Relaxed structures: Sc3Fe2Co6Ni

In Sc3Fe2Co6Ni, every Co atom was replaced by Mn, Cu or Ru. Each began in the structure of Sc3Fe2Co6Ni, and the atoms and the lattice relaxed within its symmetry.

Sc3Fe2Co6Ni (R-3m), spin-polarized, relaxed in PBEsol (VASP):
{"group": "R-3m", "cell": {"a": 4.751, "c": 23.466}, "sites": [["Co", "18h", 0.0041, 0.5021, 0.917], ["Fe", "6c", 0, 0, 0.3346], ["Ni", "3b", 0, 0, 0.5], ["Sc", "3a", 0, 0, 0], ["Sc", "6c", 0, 0, 0.1397]]}

Sc3Fe2Ru6Ni (R-3m), spin-polarized, relaxed in r2SCAN (VASP) (doubtful):
{"group": "R-3m", "cell": {"a": 5.126, "c": 24.439}, "sites": [["Fe", "6c", 0, 0, 0.3349], ["Ni", "3b", 0, 0, 0.5], ["Ru", "18h", 0.0032, 0.5016, 0.917], ["Sc", "3a", 0, 0, 0], ["Sc", "6c", 0, 0, 0.1407]]}

Sc3Fe2Ru6Ni (R-3m), held on the lattice of Sc3Fe2Co6Ni, spin-polarized, relaxed in PBEsol (VASP):
{"group": "R-3m", "cell": {"a": 4.752, "c": 23.465}, "sites": [["Fe", "6c", 0, 0, 0.3347], ["Ni", "3b", 0, 0, 0.5], ["Ru", "18h", 0.0032, 0.5016, 0.917], ["Sc", "3a", 0, 0, 0], ["Sc", "6c", 0, 0, 0.1416]]}
